Relaxed structures: CuO

Hydrostatic pressure was applied to CuO. The atoms and the lattice relaxed at each pressure.

CuO (P63/mmc), unstable to distortion according to a learned potential, relaxed in PBE+D3(BJ) (VASP):
{"group": "P6_3/mmc", "cell": {"a": 3.205, "c": 16.996}, "sites": [["Cu", "2d", "1/3", "2/3", 0.75], ["Cu", "4f", "1/3", "2/3", 0.0923], ["O", "2c", "1/3", "2/3", 0.25], ["O", "4e", 0, 0, 0.0887]]}

CuO (P63/mmc), unstable to distortion according to a learned potential, relaxed in r2SCAN+rVV10 (VASP):
{"group": "P6_3/mmc", "cell": {"a": 3.18, "c": 16.63}, "sites": [["Cu", "2d", "1/3", "2/3", 0.75], ["Cu", "4f", "1/3", "2/3", 0.0913], ["O", "2c", "1/3", "2/3", 0.25], ["O", "4e", 0, 0, 0.0899]]}

CuO (P63/mmc), unstable to distortion according to a learned potential, relaxed in LDA (SIESTA) (doubtful: it relaxed to a cell whose proportions differ from the given one's by over 8%):
{"group": "P6_3/mmc", "cell": {"a": 3.177, "c": 15.324}, "sites": [["Cu", "2d", "1/3", "2/3", 0.75], ["Cu", "4f", "1/3", "2/3", 0.095], ["O", "2c", "1/3", "2/3", 0.25], ["O", "4e", 0, 0, 0.0872]]}

CuO (P63/mmc), at 0.5 GPa, relaxed in PBE+D3(BJ) (VASP):
{"group": "P6_3/mmc", "cell": {"a": 3.204, "c": 16.781}, "sites": [["Cu", "2d", "1/3", "2/3", 0.75], ["Cu", "4f", "1/3", "2/3", 0.0921], ["O", "2c", "1/3", "2/3", 0.25], ["O", "4e", 0, 0, 0.0885]]}

CuO (P63/mmc), at 0.5 GPa, relaxed in LDA (SIESTA) (doubtful: it relaxed to a cell whose proportions differ from the given one's by over 8%):
{"group": "P6_3/mmc", "cell": {"a": 3.176, "c": 15.226}, "sites": [["Cu", "2d", "1/3", "2/3", 0.75], ["Cu", "4f", "1/3", "2/3", 0.0948], ["O", "2c", "1/3", "2/3", 0.25], ["O", "4e", 0, 0, 0.0871]]}

CuO (P63/mmc), at 1 GPa, relaxed in PBE+D3(BJ) (VASP):
{"group": "P6_3/mmc", "cell": {"a": 3.203, "c": 16.593}, "sites": [["Cu", "2d", "1/3", "2/3", 0.75], ["Cu", "4f", "1/3", "2/3", 0.0921], ["O", "2c", "1/3", "2/3", 0.25], ["O", "4e", 0, 0, 0.0884]]}

CuO (P63/mmc), at 1 GPa, relaxed in LDA (SIESTA) (doubtful: it relaxed to a cell whose proportions differ from the given one's by over 8%):
{"group": "P6_3/mmc", "cell": {"a": 3.175, "c": 15.129}, "sites": [["Cu", "2d", "1/3", "2/3", 0.75], ["Cu", "4f", "1/3", "2/3", 0.0947], ["O", "2c", "1/3", "2/3", 0.25], ["O", "4e", 0, 0, 0.087]]}

CuO (P63/mmc), at 2 GPa, relaxed in PBE+D3(BJ) (VASP):
{"group": "P6_3/mmc", "cell": {"a": 3.201, "c": 16.274}, "sites": [["Cu", "2d", "1/3", "2/3", 0.75], ["Cu", "4f", "1/3", "2/3", 0.0921], ["O", "2c", "1/3", "2/3", 0.25], ["O", "4e", 0, 0, 0.0883]]}

CuO (P63/mmc), at 2 GPa, relaxed in r2SCAN+rVV10 (VASP):
{"group": "P6_3/mmc", "cell": {"a": 3.176, "c": 16.035}, "sites": [["Cu", "2d", "1/3", "2/3", 0.75], ["Cu", "4f", "1/3", "2/3", 0.0911], ["O", "2c", "1/3", "2/3", 0.25], ["O", "4e", 0, 0, 0.09]]}

CuO (P63/mmc), at 2 GPa, relaxed in LDA (SIESTA):
{"group": "P6_3/mmc", "cell": {"a": 3.174, "c": 14.971}, "sites": [["Cu", "2d", "1/3", "2/3", 0.75], ["Cu", "4f", "1/3", "2/3", 0.0946], ["O", "2c", "1/3", "2/3", 0.25], ["O", "4e", 0, 0, 0.0868]]}
